Relaxed structures: FeIn2S4

In FeIn2S4, one Fe atom in 4 was replaced by Cr, Ag or Au. All runs used one cell of 28 atoms, in which the atoms and the lattice relaxed.

FeIn2S4 (I41/amd), spin-polarized, relaxed in PBE (VASP):
{"group": "I4_1/amd", "origin": 2, "cell": {"a": 7.544, "c": 10.672}, "sites": [["Fe", "4a", 0, 0.25, 0.875], ["In", "8d", 0, 0, 0.5], ["S", "16h", 0, 0.0027, 0.2514]]}

Cr substituting for Fe in FeIn2S4 (I41/amd), 1 in 4, spin-polarized, relaxed in PBE (VASP):
{"group": "P-4m2", "cell": {"a": 7.556, "c": 10.712}, "sites": [["Cr", "1a", 0, 0, 0], ["Fe", "1c", 0.5, 0.5, 0.5], ["Fe", "2g", 0, 0.5, 0.7496], ["In", "4j", 0, 0.2512, 0.3765], ["In", "4k", 0.2516, 0.5, 0.1264], ["S", "4j", 0, 0.2467, 0.6241], ["S", "4j", 0, 0.2575, 0.1293], ["S", "4k", 0.2477, 0.5, 0.3743], ["S", "4k", 0.2527, 0.5, 0.8771]]}

Ag substituting for Fe in FeIn2S4 (I41/amd), 1 in 4, spin-polarized, relaxed in PBE (VASP):
{"group": "P-4m2", "cell": {"a": 7.594, "c": 10.742}, "sites": [["Ag", "1a", 0, 0, 0], ["Fe", "1c", 0.5, 0.5, 0.5], ["Fe", "2g", 0, 0.5, 0.7505], ["In", "4j", 0, 0.2528, 0.3779], ["In", "4k", 0.2484, 0.5, 0.1283], ["S", "4j", 0, 0.2469, 0.623], ["S", "4j", 0, 0.2663, 0.1395], ["S", "4k", 0.2521, 0.5, 0.3781], ["S", "4k", 0.2532, 0.5, 0.8775]]}

Au substituting for Fe in FeIn2S4 (I41/amd), 1 in 4, spin-polarized, relaxed in PBE (VASP):
{"group": "P-4m2", "cell": {"a": 7.586, "c": 10.725}, "sites": [["Au", "1a", 0, 0, 0], ["Fe", "1c", 0.5, 0.5, 0.5], ["Fe", "2g", 0, 0.5, 0.7505], ["In", "4j", 0, 0.2522, 0.3773], ["In", "4k", 0.2489, 0.5, 0.1278], ["S", "4j", 0, 0.2469, 0.6231], ["S", "4j", 0, 0.2645, 0.1372], ["S", "4k", 0.2515, 0.5, 0.3778], ["S", "4k", 0.2532, 0.5, 0.8772]]}
